Relaxed structures: Ti2ZnN

The amount of Si in Ti2ZnN was varied, by putting it in place of one Zn atom in cells of 32 and 16 atoms. In each cell the atoms and the lattice relaxed.

Ti2ZnN (P63/mmc), relaxed in WC (Quantum ESPRESSO):
{"group": "P6_3/mmc", "cell": {"a": 2.989, "c": 13.219}, "sites": [["N", "2a", 0, 0, 0], ["Ti", "4f", "1/3", "2/3", 0.5846], ["Zn", "2c", "1/3", "2/3", 0.25]]}

Si substituting for Zn in Ti2ZnN (P63/mmc), 12.5% Si, relaxed in r2SCAN (our DFT code):
{"group": "P-6m2", "cell": {"a": 6.001, "c": 13.229}, "sites": [["N", "2h", "1/3", "2/3", 0.248], ["N", "6n", 0.3318, 0.1659, 0.2488], ["Si", "1a", 0, 0, 0], ["Ti", "2g", 0, 0, 0.3339], ["Ti", "2i", "2/3", "1/3", 0.1659], ["Ti", "6n", 0.0009, 0.5004, 0.3336], ["Ti", "6n", 0.1666, 0.3331, 0.1612], ["Zn", "1f", "2/3", "1/3", 0.5], ["Zn", "3j", 0.5033, 0.0066, 0], ["Zn", "3k", 0.1671, 0.3342, 0.5]]}

Si substituting for Zn in Ti2ZnN (P63/mmc), 12.5% Si, relaxed in PBEsol (our DFT code):
{"group": "P-6m2", "cell": {"a": 5.963, "c": 13.142}, "sites": [["N", "2h", "1/3", "2/3", 0.248], ["N", "6n", 0.3319, 0.166, 0.2488], ["Si", "1a", 0, 0, 0], ["Ti", "2g", 0, 0, 0.3339], ["Ti", "2i", "2/3", "1/3", 0.1658], ["Ti", "6n", 0.0009, 0.5004, 0.3335], ["Ti", "6n", 0.1663, 0.3327, 0.1617], ["Zn", "1f", "2/3", "1/3", 0.5], ["Zn", "3j", 0.5024, 0.0049, 0], ["Zn", "3k", 0.1671, 0.3342, 0.5]]}

Si substituting for Zn in Ti2ZnN (P63/mmc), 12.5% Si, relaxed in HSE06 (our DFT code):
{"group": "P-6m2", "cell": {"a": 5.986, "c": 13.247}, "sites": [["N", "2h", "1/3", "2/3", 0.2475], ["N", "6n", 0.3319, 0.1659, 0.2484], ["Si", "1a", 0, 0, 0], ["Ti", "2g", 0, 0, 0.3317], ["Ti", "2i", "2/3", "1/3", 0.1671], ["Ti", "6n", 0.0009, 0.5005, 0.3318], ["Ti", "6n", 0.1665, 0.3331, 0.162], ["Zn", "1f", "2/3", "1/3", 0.5], ["Zn", "3j", 0.5028, 0.0056, 0], ["Zn", "3k", 0.167, 0.3339, 0.5]]}

Si substituting for Zn in Ti2ZnN (P63/mmc), 12.5% Si, relaxed in HSEsol (our DFT code):
{"group": "P-6m2", "cell": {"a": 5.941, "c": 13.126}, "sites": [["N", "2h", "1/3", "2/3", 0.2477], ["N", "6n", 0.3319, 0.166, 0.2486], ["Si", "1a", 0, 0, 0], ["Ti", "2g", 0, 0, 0.3324], ["Ti", "2i", "2/3", "1/3", 0.1667], ["Ti", "6n", 0.0009, 0.5004, 0.3324], ["Ti", "6n", 0.1665, 0.333, 0.1619], ["Zn", "1f", "2/3", "1/3", 0.5], ["Zn", "3j", 0.5025, 0.0051, 0], ["Zn", "3k", 0.167, 0.3339, 0.5]]}

Si substituting for Zn in Ti2ZnN (P63/mmc), 25% Si, relaxed in r2SCAN (our DFT code):
16
Lattice="3.0003 0 0 -1.5002 2.5984 0 0 0 26.3109" pbc="T T T"
N 0 0 0.093
Ti 1.5 0.866 1.281
Si 0 1.732 3.289
Ti 1.5 0.866 5.296
N 0 0 6.485
Ti 0 1.732 7.592
Zn 1.5 0.866 9.791
Ti 0 1.732 11.99
N 0 0 13.118
Ti 1.5 0.866 14.244
Zn 0 1.732 16.444
Ti 1.5 0.866 18.645
N 0 0 19.77
Ti 0 1.732 20.898
Zn 1.5 0.866 23.098
Ti 0 1.732 25.297

Si substituting for Zn in Ti2ZnN (P63/mmc), 25% Si, relaxed in PBEsol (our DFT code):
16
Lattice="2.9807 0 0 -1.4904 2.5814 0 0 0 26.1558" pbc="T T T"
N 0 0 0.088
Ti 1.49 0.86 1.262
Si 0 1.721 3.269
Ti 1.49 0.86 5.277
N 0 0 6.451
Ti 0 1.721 7.551
Zn 1.49 0.86 9.738
Ti 0 1.721 11.926
N 0 0 13.043
Ti 1.49 0.86 14.158
Zn 0 1.721 16.347
Ti 1.49 0.86 18.536
N 0 0 19.652
Ti 0 1.721 20.769
Zn 1.49 0.86 22.957
Ti 0 1.721 25.144

Si substituting for Zn in Ti2ZnN (P63/mmc), 25% Si, relaxed in WC (Quantum ESPRESSO):
16
Lattice="2.9846 0 0 -1.4923 2.5848 0 0 0 26.1653" pbc="T T T"
N 0 0 0.085
Ti 1.492 0.862 1.261
Si 0 1.723 3.271
Ti 1.492 0.862 5.28
N 0 0 6.457
Ti 0 1.723 7.56
Zn 1.492 0.862 9.743
Ti 0 1.723 11.927
N 0 0 13.048
Ti 1.492 0.862 14.167
Zn 0 1.723 16.353
Ti 1.492 0.862 18.54
N 0 0 19.659
Ti 0 1.723 20.78
Zn 1.492 0.862 22.964
Ti 0 1.723 25.146

Si substituting for Zn in Ti2ZnN (P63/mmc), 25% Si, relaxed in HSE06 (our DFT code):
16
Lattice="2.9908 0 0 -1.4954 2.5901 0 0 0 26.3596" pbc="T T T"
N 0 0 0.116
Ti 1.495 0.863 1.297
Si 0 1.727 3.295
Ti 1.495 0.863 5.293
N 0 0 6.474
Ti 0 1.727 7.559
Zn 1.495 0.863 9.788
Ti 0 1.727 12.017
N 0 0 13.128
Ti 1.495 0.863 14.24
Zn 0 1.727 16.475
Ti 1.495 0.863 18.71
N 0 0 19.821
Ti 0 1.727 20.933
Zn 1.495 0.863 23.161
Ti 0 1.727 25.39

Si substituting for Zn in Ti2ZnN (P63/mmc), 25% Si, relaxed in HSEsol (our DFT code):
16
Lattice="2.9691 0 0 -1.4845 2.5713 0 0 0 26.1229" pbc="T T T"
N 0 0 0.104
Ti 1.485 0.857 1.276
Si 0 1.714 3.265
Ti 1.485 0.857 5.255
N 0 0 6.427
Ti 0 1.714 7.508
Zn 1.485 0.857 9.708
Ti 0 1.714 11.908
N 0 0 13.014
Ti 1.485 0.857 14.119
Zn 0 1.714 16.327
Ti 1.485 0.857 18.534
N 0 0 19.64
Ti 0 1.714 20.746
Zn 1.485 0.857 22.946
Ti 0 1.714 25.145
